Relaxed structures: POF

In POF, one P atom in 12 was replaced by As or Pb. All runs used one cell of 36 atoms, in which the atoms and the lattice relaxed.

POF (P21), relaxed in r2SCAN+D3(BJ) (our DFT code):
{"group": "P2_1", "cell": {"a": 4.596, "b": 4.319, "c": 4.894, "beta": 106.69}, "sites": [["F", "2a", 0.1167, 0.6429, 0.1806], ["O", "2a", 0.3744, 0.2835, 0.5348], ["P", "2a", 0.4472, 0.4964, 0.28]]}

POF (P21), relaxed in r2SCAN+D4 (our DFT code):
{"group": "P2_1", "cell": {"a": 4.601, "b": 4.319, "c": 4.901, "beta": 106.7}, "sites": [["F", "2a", 0.1169, 0.6427, 0.1808], ["O", "2a", 0.3746, 0.2837, 0.535], ["P", "2a", 0.4472, 0.4964, 0.2803]]}

POF (P21), relaxed in HSE06+D3(BJ) (our DFT code):
{"group": "P2_1", "cell": {"a": 4.686, "b": 4.35, "c": 4.901, "beta": 105.42}, "sites": [["F", "2a", 0.1183, 0.6296, 0.1919], ["O", "2a", 0.3906, 0.2938, 0.5469], ["P", "2a", 0.445, 0.4994, 0.2828]]}

As substituting for P in POF (P21), 1 in 12, relaxed in r2SCAN+D3(BJ) (our DFT code) (doubtful: two programs disagree under rVV10):
36
Lattice="-8.6683 0.1684 -0.0402 4.3553 6.7594 -3.4393 0.0125 0.1901 -9.5569" pbc="T T T"
P -4.301 6.964 -12.865
P 0.045 6.905 -12.807
F 1.536 3.823 -11.286
F -2.773 3.897 -11.231
P 2.227 5.007 -10.476
P -2.106 5.143 -10.496
O -5.627 4.181 -9.508
O -1.219 4.181 -9.46
O 0.963 5.427 -9.549
O -3.312 5.57 -9.543
F -0.594 1.309 -8.655
F -4.903 1.427 -8.628
P 0.036 4.541 -8.509
As -4.296 4.555 -8.396
F -0.578 5.817 -7.783
F 3.649 5.809 -7.675
F -2.741 1.492 -6.885
F -7.108 1.641 -6.931
P -6.455 2.864 -6.169
P -2.102 2.743 -6.144
F -2.737 6.017 -6.004
F 1.5 5.943 -5.948
O -3.358 3.138 -5.211
O 0.979 3.094 -5.177
O -1.2 1.831 -5.109
O -5.559 1.916 -5.148
P -4.315 2.259 -4.174
O 3.105 6.259 -4.23
O -1.221 6.384 -4.211
P 0.032 2.213 -4.133
F -4.917 3.543 -3.465
F -0.606 3.496 -3.454
P -2.164 0.432 -1.816
P -6.473 0.529 -1.832
O -7.733 0.916 -0.906
O -3.377 0.857 -0.835

As substituting for P in POF (P21), 1 in 12, relaxed in rVV10 (our DFT code) (doubtful: two programs disagree under rVV10):
36
Lattice="-8.855 0.222 -0.0517 4.4044 6.8156 -3.5713 0.0026 0.3721 -9.5819" pbc="T T T"
P -4.463 7.282 -13.026
P -0.02 7.204 -12.946
F 1.576 3.929 -11.419
F -2.855 4.05 -11.362
P 2.245 5.167 -10.591
P -2.193 5.344 -10.622
O 0.928 5.603 -9.705
O -3.429 5.791 -9.683
O -5.817 4.395 -9.573
O -1.306 4.373 -9.539
F -0.59 1.586 -8.69
F -4.987 1.737 -8.641
P -0.011 4.742 -8.606
As -4.429 4.78 -8.471
F -0.601 6.087 -7.899
F 3.726 6.044 -7.729
F -2.779 1.524 -6.969
F -7.263 1.74 -7.022
P -2.164 2.836 -6.235
P -6.622 3.009 -6.246
F -2.802 6.046 -6.161
F 1.49 5.97 -6.096
O 0.959 3.196 -5.264
O -3.47 3.253 -5.339
O -5.727 2.051 -5.179
O -1.271 1.936 -5.131
O 3.098 6.333 -4.334
O -1.32 6.499 -4.304
P -0.003 2.331 -4.166
P -4.436 2.404 -4.232
F -0.627 3.678 -3.508
F -5.006 3.76 -3.545
P -6.615 0.57 -1.865
P -2.223 0.453 -1.838
O -7.922 0.972 -0.975
O -3.469 0.902 -0.87

As substituting for P in POF (P21), 1 in 12, relaxed in r2SCAN+D4 (our DFT code):
36
Lattice="-8.6687 0.168 -0.0401 4.3561 6.7684 -3.4465 0.0128 0.1942 -9.5689" pbc="T T T"
P -4.3 6.977 -12.884
P 0.046 6.919 -12.829
F 1.536 3.833 -11.301
F -2.771 3.904 -11.245
P 2.227 5.017 -10.489
P -2.105 5.15 -10.51
O 0.962 5.437 -9.563
O -3.312 5.579 -9.559
O -5.628 4.189 -9.521
O -1.219 4.19 -9.472
F -0.593 1.313 -8.666
F -4.903 1.431 -8.642
P 0.037 4.55 -8.522
As -4.296 4.564 -8.41
F -0.577 5.826 -7.795
F 3.651 5.818 -7.688
F -2.741 1.499 -6.893
F -7.107 1.644 -6.939
P -2.102 2.749 -6.151
P -6.454 2.867 -6.176
F -2.737 6.027 -6.014
F 1.502 5.951 -5.957
O -5.559 1.921 -5.154
O -3.359 3.145 -5.218
O 0.979 3.098 -5.186
O -1.201 1.836 -5.116
P -4.314 2.264 -4.181
O 3.106 6.268 -4.237
O -1.221 6.393 -4.219
P 0.032 2.217 -4.141
F -4.917 3.548 -3.471
F -0.605 3.501 -3.461
P -2.164 0.431 -1.816
P -6.474 0.53 -1.833
O -7.733 0.916 -0.907
O -3.378 0.857 -0.838

As substituting for P in POF (P21), 1 in 12, relaxed in HSE06+D3(BJ) (our DFT code):
36
Lattice="-8.7355 0.1957 -0.0451 4.3665 6.804 -3.394 0.0048 0.0752 -9.669" pbc="T T T"
P -4.381 6.941 -12.942
P 0.002 6.875 -12.882
F 1.577 3.709 -11.33
F -2.757 3.795 -11.274
P 2.204 4.927 -10.53
P -2.154 5.072 -10.55
O 0.901 5.339 -9.664
O -3.404 5.493 -9.659
O -5.74 4.191 -9.504
O -1.296 4.177 -9.451
F -0.552 1.247 -8.792
F -4.883 1.386 -8.766
P 0.001 4.525 -8.561
As -4.367 4.554 -8.452
F -0.544 5.834 -7.853
F -5.02 6.007 -7.78
F -7.116 1.571 -6.955
F -2.714 1.402 -6.898
P -2.144 2.689 -6.18
P -6.526 2.826 -6.206
F -2.72 6.015 -5.95
F 1.543 5.921 -5.901
O 0.932 3.027 -5.276
O -3.442 3.079 -5.31
O -5.661 1.944 -5.119
O -1.268 1.852 -5.077
P 0.008 2.228 -4.165
P -4.372 2.275 -4.208
O 3.06 6.334 -4.133
O -1.301 6.484 -4.11
F -0.56 3.55 -3.512
F -4.903 3.594 -3.518
P -2.193 0.396 -1.826
P -6.536 0.514 -1.839
O -7.838 0.89 -0.976
O -3.447 0.821 -0.908

As substituting for P in POF (P21), 1 in 12, relaxed in LDA (CP2K):
36
Lattice="-8.5899 0.2789 -0.0678 4.2112 6.4216 -3.2242 -0.0243 0.0801 -9.2027" pbc="T T T"
P -4.411 6.613 -12.277
P -0.107 6.5 -12.209
F 1.45 3.538 -10.908
F -2.851 3.641 -10.846
P 2.141 4.705 -10.051
P -2.19 4.892 -10.092
O 0.853 5.15 -9.164
O -3.394 5.335 -9.151
O -5.713 3.941 -9.093
O -1.325 3.901 -9.046
F -0.632 1.215 -8.281
F -4.896 1.394 -8.265
P -0.066 4.268 -8.096
As -4.378 4.312 -7.956
F -0.674 5.574 -7.393
F 3.505 5.503 -7.249
F -7.094 1.593 -6.754
F -2.757 1.384 -6.695
P -6.426 2.805 -5.975
P -2.103 2.63 -5.942
F -2.827 5.753 -5.801
F 1.355 5.601 -5.704
O -5.56 1.824 -4.95
O 0.936 2.952 -4.961
O -3.364 3.05 -5.02
O -1.239 1.683 -4.893
P -4.32 2.171 -3.96
O 2.953 5.898 -3.974
O -1.338 6.096 -3.977
P -0.017 2.07 -3.897
F -0.66 3.38 -3.251
F -4.921 3.482 -3.28
P -2.139 0.432 -1.799
P -6.411 0.607 -1.834
O -7.671 1.015 -0.918
O -3.346 0.898 -0.827
